BaSrF4 (Imma)

BaSrF4 was modelled from BaSrF4 (R-3m; itself made from SrF2 by substitution) by rearranging the Sr and Ba atoms into a pattern of space group Imma.

Quantum ESPRESSO relaxed the cell in PBE, with GBRV 1.5 ultrasoft PBE pseudopotentials, cutoffs of 45 Ry for the orbitals and 360 Ry for the density, and Gaussian smearing of 0.02 eV. That geometry also served for the hybrid HSE06@PBE (GPAW). A copy was also relaxed with the machine-learned potential SevenNet-0+D3(BJ).

Computing times, on virtual CPUs of a shared server
Method | k-points | One run
PBE (Quantum ESPRESSO) | 3×3×3 | 2.7 min on 8 CPUs
HSE06@PBE (GPAW) | 2×2×2 | not given
SevenNet-0+D3(BJ) | n/a | under 1 s on 1 CPU
One run is the wall time to compute the 24-atom cell from scratch, at fixed geometry with those k-points, plus any analysis of its bands, orbitals and charges, which differs between methods.

data_BaSrF4
_symmetry_space_group_name_H-M 'Imma'
_symmetry_Int_Tables_number 74
_cell_length_a 8.594
_cell_length_b 12.12
_cell_length_c 8.587
_cell_angle_alpha 90
_cell_angle_beta 90
_cell_angle_gamma 90
loop_
_atom_site_label
_atom_site_fract_x
_atom_site_fract_y
_atom_site_fract_z
F1 0.2426 0.125 0.5096
F2 0 0.1199 0.2591
F3 0 0.1296 0.7449
Sr1 0.25 0.25 0.75
Sr2 0 0 0.5
Ba1 0 0 0
Ba2 0.25 0.25 0.25

Ba has 8 F at 2.66 to 2.70 Å; Sr has 8 F at 2.53 to 2.63 Å.

At 0 K, SevenNet-0+D3(BJ) finds no imaginary vibration at the zone centre.

Property | Method and value
Band gap (eV) | PBE gives 6.35, HSE06@PBE gives 8.36
Formation energy (eV/atom) | PBE gives −3.894, SevenNet-0+D3(BJ) gives −3.946
Volume per atom (Å³) | PBE gives 18.63, SevenNet-0+D3(BJ) gives 18.50
Bulk modulus (GPa) | SevenNet-0+D3(BJ) gives 60
Harmonic-mean electron mass (m_e) | PBE gives 0.542

In PBE the gap is indirect; the valence edge is mainly F p.